Relaxed structures: SrAgAs

Films of SrAgAs with (11-20) faces were cut to different thicknesses. Each has the bulk's composition, and bare surfaces. The in-plane lattice was held at the bulk's, and all atoms relaxed.

The (11-20) surface of SrAgAs (P63/mmc), 4.4 Å film, relaxed in r2SCAN (VASP):
12
Lattice="8.3882 0 0 0 7.8577 0 0 0 15.2223" pbc="T T F"
Ag 2.097 1.031 6.437
Ag 6.291 6.826 6.437
As 6.291 1.54 6.597
As 2.097 6.318 6.597
Sr 0 3.929 6.712
Sr 4.194 3.929 6.712
Sr 0 0 8.511
Sr 4.194 0 8.511
As 2.097 2.389 8.626
As 6.291 5.469 8.626
Ag 6.291 2.898 8.785
Ag 2.097 4.96 8.785

The (11-20) surface of SrAgAs (P63/mmc), 6.7 Å film, relaxed in r2SCAN (VASP):
18
Lattice="8.3882 0 0 0 7.8577 0 0 0 17.4447" pbc="T T F"
As 6.291 1.604 6.296
As 2.097 6.254 6.296
Sr 0 3.929 6.618
Sr 4.194 3.929 6.618
Ag 2.097 0.903 6.656
Ag 6.291 6.954 6.656
Sr 0 0 8.722
Sr 4.194 0 8.722
Ag 6.291 2.469 8.722
As 2.097 2.626 8.722
As 6.291 5.232 8.722
Ag 2.097 5.388 8.722
Ag 2.097 0.903 10.788
Sr 0 3.929 10.827
Sr 4.194 3.929 10.827
Ag 6.291 6.954 10.788
As 6.291 1.604 11.149
As 2.097 6.254 11.149

The (11-20) surface of SrAgAs (P63/mmc), 8.9 Å film, relaxed in r2SCAN (VASP):
24
Lattice="8.3882 0 0 0 7.8577 0 0 0 19.667" pbc="T T F"
As 6.291 1.574 6.412
As 2.097 6.284 6.412
Ag 2.097 0.947 6.568
Sr 0 3.929 6.592
Sr 4.194 3.929 6.592
Ag 6.291 6.911 6.568
As 2.097 2.616 8.584
As 6.291 5.241 8.584
Sr 0 0 8.677
Sr 4.194 0 8.677
Ag 6.291 2.569 8.798
Ag 2.097 5.289 8.798
Ag 2.097 1.36 10.869
Ag 6.291 6.498 10.869
Sr 0 3.929 10.99
Sr 4.194 3.929 10.99
As 6.291 1.312 11.083
As 2.097 6.545 11.083
Sr 0 0 13.075
Sr 4.194 0 13.075
Ag 6.291 2.982 13.099
Ag 2.097 4.876 13.099
As 2.097 2.355 13.256
As 6.291 5.503 13.256
